Relaxed structures: Zr4CoGa

Films of Zr4CoGa were cut with (110) or (101) faces. Each has the bulk's composition, and bare surfaces. The in-plane lattice was held at the bulk's, and all atoms relaxed.

The (110) surface of Zr4CoGa (P4/mcc), 9.2 Å film, relaxed in r2SCAN:
24
Lattice="5.4551 0 0 0 9.2551 0 0 0 21.947" pbc="T T F"
Zr 0 3.606 6.807
Zr 2.728 5.649 6.807
Zr 2.728 2.496 8.073
Zr 0 6.759 8.073
Ga 1.364 0 8.456
Ga 4.091 0 8.456
Co 1.364 4.628 8.535
Co 4.091 4.628 8.535
Zr 0 2.331 9.535
Zr 2.728 6.924 9.535
Zr 2.728 0.812 10.988
Zr 2.728 3.815 10.959
Zr 0 5.44 10.959
Zr 0 8.443 10.988
Zr 0 2.296 12.412
Zr 2.728 6.959 12.412
Co 1.364 0 13.412
Co 4.091 0 13.412
Ga 1.364 4.628 13.491
Ga 4.091 4.628 13.491
Zr 2.728 2.132 13.874
Zr 0 7.124 13.874
Zr 0 1.021 15.14
Zr 2.728 8.234 15.14

The (110) surface of Zr4CoGa (P4/mcc), 9.2 Å film, relaxed in PBEsol:
24
Lattice="5.3517 0 0 0 9.1793 0 0 0 21.947" pbc="T T F"
Zr 0 3.525 6.892
Zr 2.676 5.654 6.892
Zr 2.676 2.466 8.098
Zr 0 6.713 8.098
Ga 1.338 0 8.449
Ga 4.014 0 8.449
Co 1.338 4.59 8.607
Co 4.014 4.59 8.607
Zr 0 2.303 9.572
Zr 2.676 6.877 9.572
Zr 2.676 0.794 10.978
Zr 2.676 3.795 10.969
Zr 0 5.384 10.969
Zr 0 8.385 10.978
Zr 0 2.287 12.375
Zr 2.676 6.892 12.375
Co 1.338 0 13.34
Co 4.014 0 13.34
Ga 1.338 4.59 13.498
Ga 4.014 4.59 13.498
Zr 2.676 2.123 13.849
Zr 0 7.056 13.849
Zr 0 1.065 15.055
Zr 2.676 8.115 15.055

The (101) surface of Zr4CoGa (P4/mcc), 8.3 Å film, relaxed in r2SCAN:
24
Lattice="6.5444 0 0 0 8.5198 0 0 0 20.0195" pbc="T T F"
Zr 2.237 7.418 6.586
Ga 3.223 1.584 6.728
Zr 5.531 3.645 6.724
Co 0.144 5.985 7.081
Zr 5.514 8.325 7.17
Zr 2.087 4.262 7.516
Zr 0.898 1.621 8.649
Zr 4.351 5.831 8.612
Co 6.513 4.105 8.931
Ga 3.255 8.468 8.894
Zr 4.354 2.562 9.271
Zr 1.008 6.707 9.34
Zr 2.19 4.085 10.748
Zr 5.536 8.461 10.679
Co 0.031 2.542 11.089
Ga 3.29 6.699 11.126
Zr 2.194 0.817 11.408
Zr 5.646 5.026 11.371
Zr 4.457 2.385 12.503
Zr 1.03 6.842 12.85
Co 6.401 0.663 12.938
Zr 1.014 3.002 13.296
Ga 3.321 5.063 13.291
Zr 4.307 7.749 13.434

The (101) surface of Zr4CoGa (P4/mcc), 8.3 Å film, relaxed in PBEsol:
24
Lattice="6.4907 0 0 0 8.4125 0 0 0 20.0195" pbc="T T F"
Zr 2.272 7.291 6.64
Ga 3.233 1.555 6.772
Zr 5.501 3.539 6.791
Co 0.184 5.853 7.086
Zr 5.493 8.184 7.224
Zr 2.115 4.173 7.543
Zr 4.325 5.75 8.623
Zr 0.901 1.563 8.652
Ga 3.241 8.351 8.935
Co 6.484 4.053 8.964
Zr 4.31 2.534 9.308
Zr 0.991 6.617 9.339
Zr 2.18 4.03 10.712
Zr 5.499 8.359 10.68
Co 0.007 2.511 11.056
Ga 3.25 6.625 11.085
Zr 2.166 0.814 11.397
Zr 5.589 5.001 11.368
Zr 4.376 2.391 12.476
Zr 0.998 6.792 12.796
Co 6.307 0.71 12.934
Zr 0.989 3.025 13.228
Ga 3.258 5.009 13.247
Zr 4.219 7.685 13.38
